Relaxed structures: ScTiPd6

One point defect at a time was put into ScTiPd6: Pd-on-Ti antisite; Pd vacancy (next to 8 Pd and 4 Ti). The perfect cell has 32 atoms. Its lattice was held, and the atoms relaxed.

ScTiPd6 (P4/mmm), relaxed in r2SCAN+rVV10:
{"group": "P4/mmm", "cell": {"a": 3.916, "c": 7.835}, "sites": [["Pd", "1c", 0.5, 0.5, 0], ["Pd", "1d", 0.5, 0.5, 0.5], ["Pd", "4i", 0, 0.5, 0.2579], ["Sc", "1a", 0, 0, 0], ["Ti", "1b", 0, 0, 0.5]]}

A neutral Pd-on-Ti antisite in ScTiPd6 (P4/mmm), 32-atom cell, relaxed in r2SCAN:
{"group": "I4/mmm", "cell": {"a": 7.863, "c": 15.735}, "sites": [["Pd", "2a", 0, 0, 0], ["Pd", "8f", 0.25, 0.25, 0.25], ["Pd", "8h", 0.2467, 0.2467, 0.5], ["Pd", "16n", 0, 0.249, 0.3782], ["Pd", "16n", 0, 0.2532, 0.1217], ["Sc", "4d", 0, 0.5, 0.25], ["Sc", "4e", 0, 0, 0.2483], ["Ti", "2b", 0, 0, 0.5], ["Ti", "4c", 0, 0.5, 0]]}

A neutral Pd-on-Ti antisite in ScTiPd6 (P4/mmm), 32-atom cell, relaxed in PBEsol:
{"group": "I4/mmm", "cell": {"a": 7.806, "c": 15.617}, "sites": [["Pd", "2a", 0, 0, 0], ["Pd", "8f", 0.25, 0.25, 0.25], ["Pd", "8h", 0.2474, 0.2474, 0.5], ["Pd", "16n", 0, 0.2492, 0.3782], ["Pd", "16n", 0, 0.2525, 0.1219], ["Sc", "4d", 0, 0.5, 0.25], ["Sc", "4e", 0, 0, 0.2487], ["Ti", "2b", 0, 0, 0.5], ["Ti", "4c", 0, 0.5, 0]]}

A neutral Pd-on-Ti antisite in ScTiPd6 (P4/mmm), 32-atom cell, relaxed in r2SCAN+rVV10:
{"group": "I4/mmm", "cell": {"a": 7.833, "c": 15.67}, "sites": [["Pd", "2a", 0, 0, 0], ["Pd", "8f", 0.25, 0.25, 0.25], ["Pd", "8h", 0.2468, 0.2468, 0.5], ["Pd", "16n", 0, 0.2491, 0.3781], ["Pd", "16n", 0, 0.2529, 0.1217], ["Sc", "4d", 0, 0.5, 0.25], ["Sc", "4e", 0, 0, 0.2483], ["Ti", "2b", 0, 0, 0.5], ["Ti", "4c", 0, 0.5, 0]]}

A neutral Pd vacancy (next to 8 Pd and 4 Ti) in ScTiPd6 (P4/mmm), 32-atom cell, relaxed in r2SCAN:
{"group": "I4/mmm", "cell": {"a": 7.863, "c": 15.735}, "sites": [["Pd", "2a", 0, 0, 0], ["Pd", "4c", 0, 0.5, 0], ["Pd", "4d", 0, 0.5, 0.25], ["Pd", "4e", 0, 0, 0.2524], ["Pd", "16n", 0, 0.2449, 0.3838], ["Pd", "16n", 0, 0.2505, 0.1215], ["Sc", "8f", 0.25, 0.25, 0.25], ["Ti", "8h", 0.2496, 0.2496, 0.5]]}

A neutral Pd vacancy (next to 8 Pd and 4 Ti) in ScTiPd6 (P4/mmm), 32-atom cell, relaxed in PBEsol:
{"group": "I4/mmm", "cell": {"a": 7.806, "c": 15.617}, "sites": [["Pd", "2a", 0, 0, 0], ["Pd", "4c", 0, 0.5, 0], ["Pd", "4d", 0, 0.5, 0.25], ["Pd", "4e", 0, 0, 0.2521], ["Pd", "16n", 0, 0.2452, 0.3831], ["Pd", "16n", 0, 0.2505, 0.1215], ["Sc", "8f", 0.25, 0.25, 0.25], ["Ti", "8h", 0.2494, 0.2494, 0.5]]}

A neutral Pd vacancy (next to 8 Pd and 4 Ti) in ScTiPd6 (P4/mmm), 32-atom cell, relaxed in r2SCAN+rVV10:
{"group": "I4/mmm", "cell": {"a": 7.833, "c": 15.67}, "sites": [["Pd", "2a", 0, 0, 0], ["Pd", "4c", 0, 0.5, 0], ["Pd", "4d", 0, 0.5, 0.25], ["Pd", "4e", 0, 0, 0.2523], ["Pd", "16n", 0, 0.2449, 0.3837], ["Pd", "16n", 0, 0.2505, 0.1216], ["Sc", "8f", 0.25, 0.25, 0.25], ["Ti", "8h", 0.2495, 0.2495, 0.5]]}
